Relaxed structures: TiTaCN

One point defect at a time was put into TiTaCN: N vacancy; C interstitial. The perfect cell has 28 atoms. Its lattice was held, and the atoms relaxed.

TiTaCN (R3m), relaxed in r2SCAN:
{"group": "R3m", "cell": {"a": 3.082, "c": 15.174}, "sites": [["C", "3a", 0, 0, 0.9981], ["N", "3a", 0, 0, 0.5006], ["Ta", "3a", 0, 0, 0.747], ["Ti", "3a", 0, 0, 0.2544]]}

A neutral N vacancy in TiTaCN (R3m), 28-atom cell, relaxed in r2SCAN:
{"group": "R3", "cell": {"a": 8.153, "c": 15.174}, "sites": [["C", "3a", 0, 0, 0.5728], ["C", "9b", 0.0482, 0.2385, 0.2396], ["C", "9b", 0.1422, 0.7124, 0.5743], ["N", "9b", 0.0481, 0.2387, 0.7372], ["N", "9b", 0.1433, 0.7157, 0.0704], ["Ta", "3a", 0, 0, 0.8248], ["Ta", "9b", 0.0486, 0.2382, 0.4902], ["Ta", "9b", 0.1387, 0.7139, 0.8246], ["Ti", "3a", 0, 0, 0.3182], ["Ti", "9b", 0.0489, 0.2492, 0.9838], ["Ti", "9b", 0.1426, 0.7134, 0.3179]]}

A neutral N vacancy in TiTaCN (R3m), 28-atom cell, relaxed in PBEsol:
{"group": "R3", "cell": {"a": 8.108, "c": 15.059}, "sites": [["C", "3a", 0, 0, 0.4269], ["C", "9b", 0.046, 0.809, 0.092], ["C", "9b", 0.1433, 0.4284, 0.4269], ["N", "9b", 0.0493, 0.81, 0.5968], ["N", "9b", 0.1428, 0.4278, 0.9301], ["Ta", "3a", 0, 0, 0.1759], ["Ta", "9b", 0.0475, 0.8047, 0.8421], ["Ta", "9b", 0.1432, 0.4285, 0.1772], ["Ti", "3a", 0, 0, 0.6812], ["Ti", "9b", 0.0468, 0.8092, 0.3477], ["Ti", "9b", 0.1327, 0.4175, 0.6826]]}

A neutral C interstitial in TiTaCN (R3m), 28-atom cell, relaxed in r2SCAN:
29
Lattice="4.6223 -0.8896 -5.058 3.0816 3.5583 5.058 1.5408 -4.4478 5.058" pbc="T T T"
Ti 4.307 -0.753 -1.433
C 5.793 -1.555 -0.405
C 4.672 -2.477 -0.051
C 3 0.028 -0.068
C 6.033 -0.136 -0.04
Ta 4.583 -4.403 1.138
Ta 3.015 -1.788 1.143
Ta 7.648 0.901 1.133
Ta 1.515 0.871 1.168
Ta 4.573 0.965 1.2
Ta 6.239 -1.785 1.552
N 1.502 -0.905 2.321
N 3.055 -3.521 2.507
N 4.566 -0.858 2.53
N 3.033 1.774 2.518
N 6.067 1.808 2.462
N 6.095 -3.546 2.563
N 7.75 -0.807 2.593
Ti 1.556 -2.598 3.81
Ti 3.071 -0.054 3.821
Ti 6.151 0.005 3.847
Ti 4.522 2.682 3.813
Ti 7.711 -2.683 3.86
Ti 4.566 -2.617 3.85
C 6.133 -1.758 4.988
C 9.207 -1.738 4.979
C 4.573 0.902 4.97
C 3.128 -1.792 5.099
Ta 4.602 -0.848 6.263

A neutral C interstitial in TiTaCN (R3m), 28-atom cell, relaxed in PBEsol:
29
Lattice="4.5971 -0.8847 -5.0196 3.0647 3.5388 5.0196 1.5324 -4.4235 5.0196" pbc="T T T"
Ti 4.29 -0.757 -1.426
C 5.791 -1.565 -0.413
C 4.665 -2.463 -0.057
C 6.007 -0.148 -0.053
C 2.979 0.031 -0.073
Ta 4.562 -4.379 1.144
Ta 3.006 -1.766 1.143
Ta 7.602 0.896 1.137
Ta 1.497 0.88 1.171
Ta 4.542 0.942 1.192
Ta 6.188 -1.761 1.562
N 1.487 -0.895 2.319
N 3.041 -3.507 2.493
N 4.536 -0.847 2.529
N 3.016 1.77 2.504
N 6.027 1.794 2.451
N 6.062 -3.526 2.557
N 7.713 -0.809 2.586
Ti 7.657 -2.664 3.816
Ti 1.554 -2.609 3.753
Ti 4.535 -2.607 3.811
Ti 3.067 -0.042 3.766
Ti 6.119 0.015 3.803
Ti 4.505 2.669 3.777
C 6.097 -1.745 4.949
C 9.155 -1.738 4.937
C 4.551 0.901 4.931
C 3.09 -1.768 5.054
Ta 4.575 -0.844 6.219
